Computed properties of Hf5TiC2N4 (C2/m)

The starting structure is that of HfN (Fm-3m), with 1/6 of the Hf replaced by Ti and 1/3 of the N replaced by C in one ordered arrangement.

How was it computed?
Structure relaxed by r2SCAN in the program VASP. Relaxed separately: the machine-learned potential PET-OMAD-S.

Computing times, on virtual CPUs of a shared Intel Xeon server
Method | k-points | One run
r2SCAN (VASP) | 11×7×11 | 4.4 min on 16 CPUs
rSCAN (VASP) | 11×7×11 | 7 min on 8 CPUs
PET-OMAD-S | n/a | under 1 s on 1 CPU
One run is the wall time to compute the 12-atom cell from scratch, at fixed geometry with those k-points, plus any analysis of its bands, orbitals and charges, which differs between methods.

The formation energy's elemental references include diamond-cubic C. The density of states is a broadened average over interpolated bands, and can be 20% or more from the value at the Fermi level itself. The k-mesh alone can make changes of about 3% in the density of states, so its trend here is hardly resolved.

What does the calculation predict?
Property | r2SCAN | PET-OMAD-S
Formation energy (eV/atom) | −1.756 | −1.675
Bulk modulus (GPa) | n/a | 250
Density of states within 0.4 eV of E_F (states/eV per atom) | 0.27 | n/a

What is known of its stability?
At 0 K, PET-OMAD-S finds no imaginary vibration in a supercell of 24 atoms.

Where are the atoms?
The crystal is monoclinic, C2/m (No. 12), with a = 16.518 Å, b = 3.189 Å, c = 5.547 Å, β = 109.2°. Its sites are C 4i (0.9181, 0, 0.081); N 4i (0.4161, 0, 0.582), 4i (0.2508, 0, 0.748); Ti 2b (0, 1/2, 0); Hf 4i (0.1632, 0, 0.328), 4i (0.3360, 0, 0.163), 2c (0, 0, 1/2).